Relaxed structures: Ti2PtCuAl2

In Ti2PtCuAl2, one Ti atom in 16 was replaced by Mn or Hf. All runs used one cell of 48 atoms, in which the atoms and the lattice relaxed.

Ti2PtCuAl2 (P-6m2), relaxed in r2SCAN+rVV10:
{"group": "P-6m2", "cell": {"a": 4.338, "c": 5.461}, "sites": [["Al", "1b", 0, 0, 0.5], ["Al", "1c", "1/3", "2/3", 0], ["Cu", "1d", "1/3", "2/3", 0.5], ["Pt", "1a", 0, 0, 0], ["Ti", "2i", "2/3", "1/3", 0.2505]]}

Ti2PtCuAl2 (P-6m2), relaxed in HSEsol:
{"group": "P-6m2", "cell": {"a": 4.328, "c": 5.41}, "sites": [["Al", "1b", 0, 0, 0.5], ["Al", "1c", "1/3", "2/3", 0], ["Cu", "1d", "1/3", "2/3", 0.5], ["Pt", "1a", 0, 0, 0], ["Ti", "2i", "2/3", "1/3", 0.2505]]}

Mn substituting for Ti in Ti2PtCuAl2 (P-6m2), 1 in 16, spin-polarized, relaxed in PBEsol:
{"group": "P3m1", "cell": {"a": 8.631, "c": 10.906}, "sites": [["Al", "1b", "1/3", "2/3", 0.0054], ["Al", "1b", "1/3", "2/3", 0.4926], ["Al", "1c", "2/3", "1/3", 0.2517], ["Al", "1c", "2/3", "1/3", 0.7508], ["Al", "3d", 0.1641, 0.3282, 0.2425], ["Al", "3d", 0.1665, 0.333, 0.7503], ["Al", "3d", 0.3282, 0.1641, 0.0139], ["Al", "3d", 0.334, 0.167, 0.4899], ["Cu", "1b", "1/3", "2/3", 0.2494], ["Cu", "1b", "1/3", "2/3", 0.7492], ["Cu", "3d", 0.3328, 0.1664, 0.7515], ["Cu", "3d", 0.3334, 0.1667, 0.251], ["Mn", "1a", 0, 0, 0.1364], ["Pt", "1c", "2/3", "1/3", 0.5095], ["Pt", "1c", "2/3", "1/3", 0.9932], ["Pt", "3d", 0.1658, 0.3316, 0.9907], ["Pt", "3d", 0.1659, 0.3317, 0.5104], ["Ti", "1a", 0, 0, 0.3684], ["Ti", "1a", 0, 0, 0.6223], ["Ti", "1a", 0, 0, 0.8809], ["Ti", "3d", 0.0001, 0.5, 0.1268], ["Ti", "3d", 0.0039, 0.502, 0.3689], ["Ti", "3d", 0.5003, 0.0005, 0.6214], ["Ti", "3d", 0.5007, 0.0014, 0.8796]]}

Mn substituting for Ti in Ti2PtCuAl2 (P-6m2), 1 in 16, spin-polarized, relaxed in r2SCAN+rVV10 (doubtful: the cells may be in different spin or electronic states, so their differences needn't come from the stated change):
{"group": "P3m1", "cell": {"a": 8.642, "c": 11.04}, "sites": [["Al", "1b", "1/3", "2/3", 0.0027], ["Al", "1b", "1/3", "2/3", 0.4963], ["Al", "1c", "2/3", "1/3", 0.2496], ["Al", "1c", "2/3", "1/3", 0.7504], ["Al", "3d", 0.1661, 0.3322, 0.2477], ["Al", "3d", 0.1676, 0.3352, 0.7497], ["Al", "3d", 0.3292, 0.1646, 0.0066], ["Al", "3d", 0.3332, 0.1666, 0.4963], ["Cu", "1b", "1/3", "2/3", 0.2501], ["Cu", "1b", "1/3", "2/3", 0.7499], ["Cu", "3d", 0.3334, 0.1667, 0.7482], ["Cu", "3d", 0.3337, 0.1669, 0.2512], ["Mn", "1a", 0, 0, 0.1337], ["Pt", "1c", "2/3", "1/3", 0.499], ["Pt", "1c", "2/3", "1/3", 0], ["Pt", "3d", 0.1658, 0.3316, 0.9944], ["Pt", "3d", 0.1669, 0.3338, 0.5047], ["Ti", "1a", 0, 0, 0.378], ["Ti", "1a", 0, 0, 0.6259], ["Ti", "1a", 0, 0, 0.8717], ["Ti", "3d", 0.0004, 0.5002, 0.1233], ["Ti", "3d", 0.001, 0.5005, 0.3744], ["Ti", "3d", 0.5008, 0.0015, 0.6235], ["Ti", "3d", 0.5012, 0.0023, 0.8775]]}

Mn substituting for Ti in Ti2PtCuAl2 (P-6m2), 1 in 16, spin-polarized, relaxed in HSE06 (doubtful: the cells may be in different spin or electronic states, so their differences needn't come from the stated change):
{"group": "P3m1", "cell": {"a": 8.657, "c": 11.174}, "sites": [["Al", "1b", "1/3", "2/3", 0.0033], ["Al", "1b", "1/3", "2/3", 0.4968], ["Al", "1c", "2/3", "1/3", 0.2487], ["Al", "1c", "2/3", "1/3", 0.7508], ["Al", "3d", 0.1667, 0.3333, 0.7494], ["Al", "3d", 0.1672, 0.3344, 0.2498], ["Al", "3d", 0.3303, 0.1652, 0.0034], ["Al", "3d", 0.3338, 0.1669, 0.4983], ["Cu", "1b", "1/3", "2/3", 0.2516], ["Cu", "1b", "1/3", "2/3", 0.7485], ["Cu", "3d", 0.3332, 0.1666, 0.7473], ["Cu", "3d", 0.3337, 0.1669, 0.252], ["Mn", "1a", 0, 0, 0.133], ["Pt", "1c", "2/3", "1/3", 0.0024], ["Pt", "1c", "2/3", "1/3", 0.4969], ["Pt", "3d", 0.1659, 0.3318, 0.9939], ["Pt", "3d", 0.1667, 0.3335, 0.5031], ["Ti", "1a", 0, 0, 0.3817], ["Ti", "1a", 0, 0, 0.6242], ["Ti", "1a", 0, 0, 0.8734], ["Ti", "3d", 0.0004, 0.5002, 0.3765], ["Ti", "3d", 0.0011, 0.5005, 0.122], ["Ti", "3d", 0.5, 0.0001, 0.6232], ["Ti", "3d", 0.5006, 0.0012, 0.8773]]}

Mn substituting for Ti in Ti2PtCuAl2 (P-6m2), 1 in 16, spin-polarized, relaxed in HSEsol (doubtful: the cells may be in different spin or electronic states, so their differences needn't come from the stated change):
{"group": "P3m1", "cell": {"a": 8.602, "c": 11.053}, "sites": [["Al", "1b", "1/3", "2/3", 0.0032], ["Al", "1b", "1/3", "2/3", 0.4969], ["Al", "1c", "2/3", "1/3", 0.2489], ["Al", "1c", "2/3", "1/3", 0.7509], ["Al", "3d", 0.1667, 0.3334, 0.7496], ["Al", "3d", 0.1671, 0.3341, 0.2491], ["Al", "3d", 0.3299, 0.165, 0.0036], ["Al", "3d", 0.3337, 0.1669, 0.4985], ["Cu", "1b", "1/3", "2/3", 0.2517], ["Cu", "1b", "1/3", "2/3", 0.7483], ["Cu", "3d", 0.3331, 0.1666, 0.7472], ["Cu", "3d", 0.3335, 0.1668, 0.2522], ["Mn", "1a", 0, 0, 0.1333], ["Pt", "1c", "2/3", "1/3", 0.0022], ["Pt", "1c", "2/3", "1/3", 0.4965], ["Pt", "3d", 0.166, 0.3319, 0.9945], ["Pt", "3d", 0.1667, 0.3335, 0.5027], ["Ti", "1a", 0, 0, 0.3816], ["Ti", "1a", 0, 0, 0.6245], ["Ti", "1a", 0, 0, 0.8734], ["Ti", "3d", 0.0005, 0.5003, 0.3763], ["Ti", "3d", 0.0006, 0.5003, 0.1218], ["Ti", "3d", 0.5002, 0.0004, 0.6234], ["Ti", "3d", 0.5008, 0.0015, 0.8774]]}

Hf substituting for Ti in Ti2PtCuAl2 (P-6m2), 1 in 16, relaxed in r2SCAN (doubtful: the cells may differ in a second way, such as a distortion that only some of them made, so their differences needn't come from the stated change):
{"group": "P3m1", "cell": {"a": 8.576, "c": 11.481}, "sites": [["Al", "1b", "1/3", "2/3", 0.5312], ["Al", "1b", "1/3", "2/3", 0.9913], ["Al", "1c", "2/3", "1/3", 0.2426], ["Al", "1c", "2/3", "1/3", 0.7847], ["Al", "3d", 0.1683, 0.3367, 0.2539], ["Al", "3d", 0.1685, 0.3369, 0.7305], ["Al", "3d", 0.3346, 0.1673, 0.9766], ["Al", "3d", 0.3348, 0.1674, 0.511], ["Cu", "1b", "1/3", "2/3", 0.2425], ["Cu", "1b", "1/3", "2/3", 0.756], ["Cu", "3d", 0.3338, 0.1669, 0.7482], ["Cu", "3d", 0.335, 0.1675, 0.2644], ["Hf", "1a", 0, 0, 0.1227], ["Pt", "1c", "2/3", "1/3", 0.0168], ["Pt", "1c", "2/3", "1/3", 0.4615], ["Pt", "3d", 0.167, 0.334, 0.0235], ["Pt", "3d", 0.1684, 0.3369, 0.4869], ["Ti", "1a", 0, 0, 0.3852], ["Ti", "1a", 0, 0, 0.6245], ["Ti", "1a", 0, 0, 0.861], ["Ti", "3d", 0.0079, 0.504, 0.3815], ["Ti", "3d", 0.0163, 0.5081, 0.8682], ["Ti", "3d", 0.5005, 0.0011, 0.1185], ["Ti", "3d", 0.5132, 0.0264, 0.6302]]}

Hf substituting for Ti in Ti2PtCuAl2 (P-6m2), 1 in 16, relaxed in PBEsol:
{"group": "P3m1", "cell": {"a": 8.636, "c": 11.061}, "sites": [["Al", "1b", "1/3", "2/3", 0.5121], ["Al", "1b", "1/3", "2/3", 0.9892], ["Al", "1c", "2/3", "1/3", 0.2493], ["Al", "1c", "2/3", "1/3", 0.7513], ["Al", "3d", 0.1669, 0.3339, 0.7484], ["Al", "3d", 0.1689, 0.3378, 0.2523], ["Al", "3d", 0.3339, 0.1669, 0.5116], ["Al", "3d", 0.3354, 0.1677, 0.9842], ["Cu", "1b", "1/3", "2/3", 0.251], ["Cu", "1b", "1/3", "2/3", 0.7504], ["Cu", "3d", 0.3337, 0.1669, 0.2547], ["Cu", "3d", 0.3339, 0.167, 0.7485], ["Hf", "1a", 0, 0, 0.1218], ["Pt", "1c", "2/3", "1/3", 0.0139], ["Pt", "1c", "2/3", "1/3", 0.4841], ["Pt", "3d", 0.167, 0.334, 0.4876], ["Pt", "3d", 0.1675, 0.335, 0.0134], ["Ti", "1a", 0, 0, 0.3849], ["Ti", "1a", 0, 0, 0.6284], ["Ti", "1a", 0, 0, 0.8654], ["Ti", "3d", 0.0001, 0.5001, 0.3811], ["Ti", "3d", 0.0013, 0.5007, 0.8695], ["Ti", "3d", 0.5005, 0.001, 0.1193], ["Ti", "3d", 0.5007, 0.0013, 0.6287]]}

Hf substituting for Ti in Ti2PtCuAl2 (P-6m2), 1 in 16, relaxed in r2SCAN+rVV10 (doubtful: the cells may differ in a second way, such as a distortion that only some of them made, so their differences needn't come from the stated change):
{"group": "P3m1", "cell": {"a": 8.564, "c": 11.419}, "sites": [["Al", "1b", "1/3", "2/3", 0.5303], ["Al", "1b", "1/3", "2/3", 0.9918], ["Al", "1c", "2/3", "1/3", 0.2431], ["Al", "1c", "2/3", "1/3", 0.783], ["Al", "3d", 0.1682, 0.3364, 0.7323], ["Al", "3d", 0.1683, 0.3367, 0.2536], ["Al", "3d", 0.3347, 0.1673, 0.5113], ["Al", "3d", 0.3349, 0.1674, 0.9771], ["Cu", "1b", "1/3", "2/3", 0.2433], ["Cu", "1b", "1/3", "2/3", 0.7556], ["Cu", "3d", 0.3341, 0.167, 0.748], ["Cu", "3d", 0.3348, 0.1674, 0.263], ["Hf", "1a", 0, 0, 0.1226], ["Pt", "1c", "2/3", "1/3", 0.0163], ["Pt", "1c", "2/3", "1/3", 0.4631], ["Pt", "3d", 0.1669, 0.3339, 0.0221], ["Pt", "3d", 0.1684, 0.3367, 0.4869], ["Ti", "1a", 0, 0, 0.3849], ["Ti", "1a", 0, 0, 0.6249], ["Ti", "1a", 0, 0, 0.8616], ["Ti", "3d", 0.0073, 0.5037, 0.3811], ["Ti", "3d", 0.0155, 0.5078, 0.8687], ["Ti", "3d", 0.5006, 0.0012, 0.1191], ["Ti", "3d", 0.5122, 0.0245, 0.6301]]}

Hf substituting for Ti in Ti2PtCuAl2 (P-6m2), 1 in 16, relaxed in HSE06 (doubtful: the cells may differ in a second way, such as a distortion that only some of them made, so their differences needn't come from the stated change):
{"group": "P3m1", "cell": {"a": 8.6, "c": 11.424}, "sites": [["Al", "1b", "1/3", "2/3", 0.5262], ["Al", "1b", "1/3", "2/3", 0.987], ["Al", "1c", "2/3", "1/3", 0.2437], ["Al", "1c", "2/3", "1/3", 0.7787], ["Al", "3d", 0.168, 0.3361, 0.7337], ["Al", "3d", 0.1685, 0.3369, 0.2538], ["Al", "3d", 0.3343, 0.1671, 0.9781], ["Al", "3d", 0.3352, 0.1676, 0.5141], ["Cu", "1b", "1/3", "2/3", 0.2424], ["Cu", "1b", "1/3", "2/3", 0.7548], ["Cu", "3d", 0.3338, 0.1669, 0.7484], ["Cu", "3d", 0.3349, 0.1674, 0.2618], ["Hf", "1a", 0, 0, 0.1203], ["Pt", "1c", "2/3", "1/3", 0.0177], ["Pt", "1c", "2/3", "1/3", 0.4637], ["Pt", "3d", 0.1676, 0.3353, 0.0242], ["Pt", "3d", 0.1677, 0.3355, 0.4836], ["Ti", "1a", 0, 0, 0.3894], ["Ti", "1a", 0, 0, 0.6269], ["Ti", "1a", 0, 0, 0.8606], ["Ti", "3d", 0.0061, 0.5031, 0.3855], ["Ti", "3d", 0.011, 0.5055, 0.8678], ["Ti", "3d", 0.5006, 0.0011, 0.1145], ["Ti", "3d", 0.5093, 0.0185, 0.6308]]}

Hf substituting for Ti in Ti2PtCuAl2 (P-6m2), 1 in 16, relaxed in HSEsol (doubtful: the cells may differ in a second way, such as a distortion that only some of them made, so their differences needn't come from the stated change):
{"group": "P3m1", "cell": {"a": 8.543, "c": 11.316}, "sites": [["Al", "1b", "1/3", "2/3", 0.5259], ["Al", "1b", "1/3", "2/3", 0.987], ["Al", "1c", "2/3", "1/3", 0.2436], ["Al", "1c", "2/3", "1/3", 0.7771], ["Al", "3d", 0.1679, 0.3357, 0.7354], ["Al", "3d", 0.1686, 0.3372, 0.2532], ["Al", "3d", 0.3343, 0.1671, 0.9777], ["Al", "3d", 0.3353, 0.1676, 0.5146], ["Cu", "1b", "1/3", "2/3", 0.2427], ["Cu", "1b", "1/3", "2/3", 0.7544], ["Cu", "3d", 0.334, 0.167, 0.7481], ["Cu", "3d", 0.3348, 0.1674, 0.2626], ["Hf", "1a", 0, 0, 0.1202], ["Pt", "1c", "2/3", "1/3", 0.0175], ["Pt", "1c", "2/3", "1/3", 0.4643], ["Pt", "3d", 0.1676, 0.3352, 0.4833], ["Pt", "3d", 0.1677, 0.3354, 0.0234], ["Ti", "1a", 0, 0, 0.3895], ["Ti", "1a", 0, 0, 0.6272], ["Ti", "1a", 0, 0, 0.8609], ["Ti", "3d", 0.006, 0.503, 0.3854], ["Ti", "3d", 0.0105, 0.5052, 0.8679], ["Ti", "3d", 0.5007, 0.0014, 0.1144], ["Ti", "3d", 0.5085, 0.017, 0.6307]]}
